Relaxed structures: MgPt

In MgPt, every Mg atom was replaced by Al or Zn. Each began in the structure of MgPt, and the atoms and the lattice relaxed within its symmetry.

MgPt (P213), unstable to distortion according to a learned potential, relaxed in TPSS (VASP):
{"group": "P2_13", "cell": {"a": 5.066}, "sites": [["Mg", "4a", 0.1554, 0.3446, 0.6554], ["Pt", "4a", 0.148, 0.148, 0.148]]}

ZnPt (P213), relaxed in PBEsol (VASP):
{"group": "P2_13", "cell": {"a": 4.863}, "sites": [["Pt", "4a", 0.1484, 0.1484, 0.1484], ["Zn", "4a", 0.1544, 0.3456, 0.6544]]}

ZnPt (P213), relaxed in TPSS (VASP):
{"group": "P2_13", "cell": {"a": 4.877}, "sites": [["Pt", "4a", 0.149, 0.149, 0.149], ["Zn", "4a", 0.1542, 0.3458, 0.6542]]}

AlPt (P213), held on the lattice of MgPt, relaxed in PBEsol (VASP):
{"group": "P2_13", "cell": {"a": 5.028}, "sites": [["Al", "4a", 0.1574, 0.3426, 0.6574], ["Pt", "4a", 0.1543, 0.1543, 0.1543]]}
